Relaxed structures: Ti3TaC

In Ti3TaC, one C atom in 6 was replaced by N, O or Si. All runs used one cell of 30 atoms, in which the atoms and the lattice relaxed.

Ti3TaC (C2/m), relaxed in r2SCAN+rVV10:
{"group": "C2/m", "cell": {"a": 9.661, "b": 4.24, "c": 8.128, "beta": 115.59}, "sites": [["C", "4i", 0.1251, 0, 0.9363], ["Ta", "4i", 0.1353, 0.5, 0.453], ["Ti", "4i", 0.1132, 0, 0.188], ["Ti", "4i", 0.1225, 0, 0.6755], ["Ti", "4i", 0.1346, 0.5, 0.9356]]}

Ti3TaC (C2/m), relaxed in HSE06:
{"group": "C2/m", "cell": {"a": 9.634, "b": 4.223, "c": 8.19, "beta": 115.8}, "sites": [["C", "4i", 0.1242, 0, 0.9351], ["Ta", "4i", 0.1369, 0.5, 0.4545], ["Ti", "4i", 0.1131, 0, 0.1846], ["Ti", "4i", 0.1208, 0, 0.6762], ["Ti", "4i", 0.1349, 0.5, 0.9366]]}

N substituting for C in Ti3TaC (C2/m), 1 in 6, relaxed in r2SCAN:
30
Lattice="-4.84 -6.3423 0.0069 -4.84 6.3423 0.0069 3.5302 0 -7.36" pbc="T T T"
Ti -2.839 -4.224 -6.886
C -2.743 -2.111 -6.879
Ti -2.87 0 -6.885
C 2.11 0 -6.891
C -2.743 2.111 -6.879
Ti -2.839 4.224 -6.886
Ti -0.873 -2.098 -5.98
Ti -5.699 0 -5.996
Ti -0.873 2.098 -5.98
Ti -3.644 -2.111 -4.965
Ti 1.228 0 -4.973
Ti -3.644 2.111 -4.965
Ta -1.607 -4.238 -4.016
Ta -1.587 0 -4.013
Ta -1.607 4.238 -4.016
Ta -4.557 -4.234 -3.319
Ta -4.573 0 -3.34
Ta -4.557 4.234 -3.319
Ti -2.504 -2.106 -2.377
Ti -7.384 0 -2.353
Ti -2.504 2.106 -2.377
Ti -5.277 -2.091 -1.369
Ti -0.411 0 -1.364
Ti -5.277 2.091 -1.369
Ti -3.306 -4.242 -0.47
C -3.408 -2.121 -0.469
Ti -3.295 0 -0.47
C -3.408 2.121 -0.469
Ti -3.306 4.242 -0.47
N -8.248 0 -0.448

N substituting for C in Ti3TaC (C2/m), 1 in 6, relaxed in PBEsol:
30
Lattice="-4.8159 -6.3295 -0.0453 -4.8159 6.3295 -0.0453 3.4335 0 -7.1755" pbc="T T T"
Ti -2.908 -4.214 -6.787
C -2.809 -2.105 -6.778
Ti -2.941 0 -6.785
C -2.809 2.105 -6.778
Ti -2.908 4.214 -6.787
C 2.02 0 -6.734
Ti -5.762 0 -5.919
Ti -0.966 -2.095 -5.843
Ti -0.966 2.095 -5.843
Ti -3.724 -2.109 -4.893
Ti -3.724 2.109 -4.893
Ti 1.12 0 -4.85
Ta -1.656 -4.229 -3.967
Ta -1.636 0 -3.961
Ta -1.656 4.229 -3.967
Ta -4.553 -4.224 -3.291
Ta -4.576 0 -3.318
Ta -4.553 4.224 -3.291
Ti -2.47 -2.104 -2.369
Ti -7.325 0 -2.394
Ti -2.47 2.104 -2.369
Ti -5.233 -2.089 -1.426
Ti -0.392 0 -1.362
Ti -5.233 2.089 -1.426
Ti -3.287 -4.23 -0.485
C -3.391 -2.115 -0.49
N -8.208 0 -0.526
Ti -3.276 0 -0.488
C -3.391 2.115 -0.49
Ti -3.287 4.23 -0.485

N substituting for C in Ti3TaC (C2/m), 1 in 6, relaxed in r2SCAN+rVV10:
30
Lattice="-4.8268 -6.3327 0.0054 -4.8268 6.3327 0.0054 3.5183 0 -7.3332" pbc="T T T"
Ti -2.83 -4.218 -6.862
C -2.739 -2.107 -6.856
Ti -2.86 0 -6.861
C 2.101 0 -6.867
C -2.739 2.107 -6.856
Ti -2.83 4.218 -6.862
Ti -0.871 -2.097 -5.955
Ti -5.684 0 -5.972
Ti -0.871 2.097 -5.955
Ti 1.219 0 -4.953
Ti -3.64 -2.109 -4.947
Ti -3.64 2.109 -4.947
Ta -1.607 -4.232 -4.006
Ta -1.586 0 -4.003
Ta -1.607 4.232 -4.006
Ta -4.545 -4.228 -3.306
Ta -4.556 0 -3.326
Ta -4.545 4.228 -3.306
Ti -2.496 -2.103 -2.371
Ti -2.496 2.103 -2.371
Ti -7.357 0 -2.347
Ti -5.265 -2.09 -1.371
Ti -0.409 0 -1.364
Ti -5.265 2.09 -1.371
Ti -3.3 -4.236 -0.47
C -3.399 -2.118 -0.468
Ti -3.291 0 -0.47
C -3.399 2.118 -0.468
Ti -3.3 4.236 -0.47
N -8.225 0 -0.449

N substituting for C in Ti3TaC (C2/m), 1 in 6, relaxed in HSE06:
30
Lattice="-4.8171 -6.3049 0.0265 -4.8171 6.3049 0.0265 3.5433 0 -7.391" pbc="T T T"
Ti -2.794 -4.202 -6.897
C -2.696 -2.1 -6.874
Ti -2.827 0 -6.899
C 2.131 0 -6.906
C -2.696 2.1 -6.874
Ti -2.794 4.202 -6.897
Ti -0.829 -2.081 -6.009
Ti -5.639 0 -6.003
Ti -0.829 2.081 -6.009
Ti -3.593 -2.094 -4.969
Ti 1.254 0 -4.995
Ti -3.593 2.094 -4.969
Ta -1.572 -4.213 -4.011
Ta -1.56 0 -4.01
Ta -1.572 4.213 -4.011
Ta -4.53 -4.207 -3.314
Ta -4.55 0 -3.334
Ta -4.53 4.207 -3.314
Ti -2.495 -2.092 -2.367
Ti -2.495 2.092 -2.367
Ti -7.355 0 -2.325
Ti -5.262 -2.074 -1.331
Ti -0.416 0 -1.348
Ti -5.262 2.074 -1.331
Ti -3.289 -4.218 -0.451
C -3.396 -2.11 -0.466
C -3.396 2.11 -0.466
Ti -3.289 4.218 -0.451
N -8.213 0 -0.422
Ti -3.279 0 -0.45

O substituting for C in Ti3TaC (C2/m), 1 in 6, relaxed in r2SCAN:
30
Lattice="-4.8424 -6.3356 0.0083 -4.8424 6.3356 0.0083 3.5339 0 -7.3569" pbc="T T T"
Ti -2.835 -4.216 -6.888
C -2.745 -2.104 -6.875
Ti -2.851 0 -6.864
C 2.125 0 -6.888
C -2.745 2.104 -6.875
Ti -2.835 4.216 -6.888
Ti -0.868 -2.088 -5.976
Ti -5.708 0 -5.969
Ti -0.868 2.088 -5.976
Ti -3.651 -2.112 -4.964
Ti 1.233 0 -4.977
Ti -3.651 2.112 -4.964
Ta -1.61 -4.232 -4.013
Ta -1.587 0 -4.01
Ta -1.61 4.232 -4.013
Ta -4.557 -4.231 -3.303
Ta -4.584 0 -3.345
Ta -4.557 4.231 -3.303
Ti -2.501 -2.1 -2.375
Ti -7.391 0 -2.372
Ti -2.501 2.1 -2.375
Ti -5.283 -2.07 -1.363
Ti -0.427 0 -1.374
Ti -5.283 2.07 -1.363
Ti -3.304 -4.218 -0.471
C -3.411 -2.117 -0.47
Ti -3.286 0 -0.472
C -3.411 2.117 -0.47
Ti -3.304 4.218 -0.471
O -8.254 0 -0.437

O substituting for C in Ti3TaC (C2/m), 1 in 6, relaxed in PBEsol:
30
Lattice="-4.8287 -6.3394 -0.0711 -4.8287 6.3394 -0.0711 3.4037 0 -7.1144" pbc="T T T"
Ti -2.957 -4.218 -6.768
C -2.858 -2.104 -6.754
Ti -2.968 0 -6.751
C -2.858 2.104 -6.754
Ti -2.957 4.218 -6.768
C 1.993 0 -6.691
Ti -5.84 0 -5.878
Ti -1.013 -2.104 -5.804
Ti -1.013 2.104 -5.804
Ti -3.784 -2.125 -4.877
Ti -3.784 2.125 -4.877
Ti 1.06 0 -4.822
Ta -1.693 -4.239 -3.953
Ta -1.675 0 -3.952
Ta -1.693 4.239 -3.953
Ta -4.576 -4.24 -3.28
Ta -4.599 0 -3.32
Ta -4.576 4.24 -3.28
Ti -7.333 0 -2.456
Ti -2.471 -2.106 -2.373
Ti -2.471 2.106 -2.373
Ti -5.24 -2.087 -1.45
Ti -5.24 2.087 -1.45
Ti -0.387 0 -1.376
O -8.225 0 -0.557
Ti -3.285 -4.22 -0.506
C -3.4 -2.117 -0.504
Ti -3.275 0 -0.508
C -3.4 2.117 -0.504
Ti -3.285 4.22 -0.506

O substituting for C in Ti3TaC (C2/m), 1 in 6, relaxed in r2SCAN+rVV10:
30
Lattice="-4.8285 -6.3253 0.008 -4.8285 6.3253 0.008 3.5234 0 -7.3327" pbc="T T T"
Ti -2.824 -4.209 -6.865
C -2.738 -2.1 -6.852
C 2.118 0 -6.866
C -2.738 2.1 -6.852
Ti -2.824 4.209 -6.865
Ti -2.84 0 -6.842
Ti -0.865 -2.086 -5.952
Ti -0.865 2.086 -5.952
Ti -5.689 0 -5.946
Ti 1.226 0 -4.958
Ti -3.645 -2.11 -4.947
Ti -3.645 2.11 -4.947
Ta -1.608 -4.225 -4.003
Ta -1.584 0 -4.001
Ta -1.608 4.225 -4.003
Ta -4.544 -4.225 -3.29
Ta -4.566 0 -3.33
Ta -4.544 4.225 -3.29
Ti -2.493 -2.097 -2.369
Ti -7.366 0 -2.363
Ti -2.493 2.097 -2.369
Ti -5.27 -2.068 -1.364
Ti -0.425 0 -1.373
Ti -5.27 2.068 -1.364
Ti -3.298 -4.213 -0.471
C -3.401 -2.114 -0.468
Ti -3.281 0 -0.47
C -3.401 2.114 -0.468
Ti -3.298 4.213 -0.471
O -8.229 0 -0.436

O substituting for C in Ti3TaC (C2/m), 1 in 6, relaxed in HSE06:
30
Lattice="-4.823 -6.2921 0.0305 -4.823 6.2921 0.0305 3.5534 0 -7.3938" pbc="T T T"
Ti -2.792 -4.189 -6.903
C -2.692 -2.091 -6.867
Ti -2.807 0 -6.884
C 2.151 0 -6.909
C -2.692 2.091 -6.867
Ti -2.792 4.189 -6.903
Ti -0.817 -2.072 -6.011
Ti -5.648 0 -5.977
Ti -0.817 2.072 -6.011
Ti -3.603 -2.093 -4.972
Ti 1.267 0 -5.003
Ti -3.603 2.093 -4.972
Ta -1.577 -4.204 -4.007
Ta -1.553 0 -4.005
Ta -1.577 4.204 -4.007
Ta -4.536 -4.2 -3.3
Ta -4.563 0 -3.339
Ta -4.536 4.2 -3.3
Ti -2.494 -2.087 -2.363
Ti -2.494 2.087 -2.363
Ti -7.361 0 -2.337
Ti -0.433 0 -1.358
Ti -5.275 -2.055 -1.32
Ti -5.275 2.055 -1.32
Ti -3.283 -4.19 -0.451
C -3.403 -2.103 -0.469
C -3.403 2.103 -0.469
Ti -3.283 4.19 -0.451
O -8.227 0 -0.406
Ti -3.272 0 -0.447

Si substituting for C in Ti3TaC (C2/m), 1 in 6, relaxed in r2SCAN:
30
Lattice="-4.9033 -6.5775 -0.0789 -4.9033 6.5775 -0.0789 3.4465 0 -7.1683" pbc="T T T"
Ti -2.99 -4.419 -6.82
C -2.894 -2.226 -6.811
C -2.894 2.226 -6.811
Ti -2.99 4.419 -6.82
Ti -2.828 0 -6.694
C 1.942 0 -6.688
Ti -1.043 -2.203 -5.832
Ti -1.043 2.203 -5.832
Ti -6.111 0 -5.664
Ti -3.894 -2.211 -4.981
Ti -3.894 2.211 -4.981
Ti 0.933 0 -4.846
Ta -1.766 0 -4.038
Ta -1.663 -4.293 -3.944
Ta -1.663 4.293 -3.944
Ta -4.615 -4.357 -3.302
Ta -4.533 0 -3.324
Ta -4.615 4.357 -3.302
Ti -7.253 0 -2.735
Ti -2.565 -2.166 -2.433
Ti -2.565 2.166 -2.433
Ti -5.299 -2.174 -1.454
Ti -0.684 0 -1.535
Ti -5.299 2.174 -1.454
Si -8.404 0 -0.621
Ti -3.288 -4.194 -0.544
C -3.427 -2.138 -0.489
Ti -3.342 0 -0.524
C -3.427 2.138 -0.489
Ti -3.288 4.194 -0.544

Si substituting for C in Ti3TaC (C2/m), 1 in 6, relaxed in PBEsol:
30
Lattice="-4.8897 -6.5533 -0.129 -4.8897 6.5533 -0.129 3.3606 0 -6.973" pbc="T T T"
Ti -3.054 -4.399 -6.691
C -2.958 -2.219 -6.701
C -2.958 2.219 -6.701
Ti -3.054 4.399 -6.691
Ti -2.864 0 -6.593
C 1.872 0 -6.523
Ti -1.138 -2.196 -5.689
Ti -1.138 2.196 -5.689
Ti -6.207 0 -5.546
Ti -4.011 -2.161 -4.906
Ti -4.011 2.161 -4.906
Ti 0.842 0 -4.695
Ta -1.816 0 -3.988
Ta -1.788 -4.265 -3.868
Ta -1.788 4.265 -3.868
Ta -4.63 -4.314 -3.276
Ta -4.523 0 -3.274
Ta -4.63 4.314 -3.276
Ti -7.238 0 -2.763
Ti -2.523 -2.123 -2.424
Ti -2.523 2.123 -2.424
Ti -5.249 -2.15 -1.514
Ti -0.641 0 -1.541
Ti -5.249 2.15 -1.514
Ti -3.252 -4.173 -0.602
Si -8.378 0 -0.644
Ti -3.252 4.173 -0.602
C -3.405 -2.129 -0.509
Ti -3.315 0 -0.535
C -3.405 2.129 -0.509

Si substituting for C in Ti3TaC (C2/m), 1 in 6, relaxed in r2SCAN+rVV10:
30
Lattice="-4.8933 -6.5683 -0.0851 -4.8933 6.5683 -0.0851 3.4299 0 -7.1311" pbc="T T T"
Ti -2.988 -4.412 -6.793
C -2.898 -2.223 -6.785
C -2.898 2.223 -6.785
Ti -2.988 4.412 -6.793
Ti -2.829 0 -6.669
C 1.93 0 -6.656
Ti -1.052 -2.199 -5.8
Ti -1.052 2.199 -5.8
Ti -6.108 0 -5.639
Ti -3.904 -2.204 -4.961
Ti -3.904 2.204 -4.961
Ti 0.921 0 -4.818
Ta -1.77 0 -4.027
Ta -1.677 -4.284 -3.93
Ta -1.677 4.284 -3.93
Ta -4.605 -4.35 -3.288
Ta -4.522 0 -3.311
Ta -4.605 4.35 -3.288
Ti -7.238 0 -2.736
Ti -2.555 -2.158 -2.429
Ti -2.555 2.158 -2.429
Ti -5.286 -2.167 -1.462
Ti -0.68 0 -1.537
Ti -5.286 2.167 -1.462
Ti -3.282 -4.188 -0.55
Si -8.388 0 -0.627
Ti -3.282 4.188 -0.55
C -3.418 -2.135 -0.49
Ti -3.336 0 -0.525
C -3.418 2.135 -0.49

Si substituting for C in Ti3TaC (C2/m), 1 in 6, relaxed in HSE06:
30
Lattice="-4.8443 -6.4763 0.0236 -4.8443 6.4763 0.0236 3.5587 0 -7.4026" pbc="T T T"
Ti -2.814 -4.338 -6.92
C -2.721 -2.174 -6.868
C 2.069 0 -6.887
C -2.721 2.174 -6.868
Ti -2.814 4.338 -6.92
Ti -2.698 0 -6.758
Ti -0.849 -2.176 -5.983
Ti -0.849 2.176 -5.983
Ti -5.799 0 -5.792
Ti -3.634 -2.273 -5
Ti 1.156 0 -5.029
Ti -3.634 2.273 -5
Ta -1.583 0 -4.071
Ta -1.46 -4.257 -4.024
Ta -1.46 4.257 -4.024
Ta -4.411 0 -3.384
Ta -4.482 -4.37 -3.261
Ta -4.482 4.37 -3.261
Ti -7.104 0 -2.626
Ti -2.573 -2.187 -2.409
Ti -2.573 2.187 -2.409
Ti -0.786 0 -1.456
Ti -5.306 -2.166 -1.31
Ti -5.306 2.166 -1.31
Si -8.306 0 -0.585
C -3.417 -2.094 -0.462
C -3.417 2.094 -0.462
Ti -3.31 -4.125 -0.412
Ti -3.354 0 -0.446
Ti -3.31 4.125 -0.412
